Crystal record: Ag2Ga3Al3 (P-4m2)

The starting structure is that of AgAl3 (Pm-3m), with half of the Al replaced by Ga in one ordered arrangement.

GPAW relaxed the cell in PBEsol, with GPAW's PBE PAW data sets, plane waves to 550 eV, Gaussian smearing of 0.1 eV. A copy was also relaxed with the machine-learned potential PET-MAD-S 1.6.

Computing times, on virtual CPUs of a shared server
Method | k-points | One run
PBEsol (GPAW) | 9×9×4 | 96 s on 2 CPUs
PET-MAD-S 1.6 | n/a | under 1 s on 1 CPU
One run is the wall time to compute the 8-atom cell from scratch, at fixed geometry with those k-points, plus any analysis of its bands, orbitals and charges, which differs between methods.

A machine-learned potential finds that this structure, once disturbed, distorts and gains at least 50 meV per atom. The density of states is a broadened average over interpolated bands, and can be 20% or more from the value at the Fermi level itself.

Method | Formation energy (eV/atom) | Volume per atom (Å³) | Bulk modulus (GPa) | Density of states at E_F (states/eV per atom)
PBEsol | 0.029 | 16.85 | n/a | 0.36
PET-MAD-S 1.6 | 0.063 | 16.54 | 82 | n/a

It has no band gap in PBEsol.

At 0 K, PET-MAD-S 1.6 finds a vibration that is very soft or unstable. In PBEsol it is unstable against its elements.

data_Ag2Ga3Al3
_symmetry_space_group_name_H-M 'P-4m2'
_symmetry_Int_Tables_number 115
_cell_length_a 4.004
_cell_length_b 4.004
_cell_length_c 8.409
_cell_angle_alpha 90
_cell_angle_beta 90
_cell_angle_gamma 90
loop_
_atom_site_label
_atom_site_fract_x
_atom_site_fract_y
_atom_site_fract_z
Al1 0.5 0.5 0
Al2 0.5 0 0.2494
Ga1 0 0.5 0.247
Ga2 0.5 0.5 0.5
Ag1 0 0 0
Ag2 0 0 0.5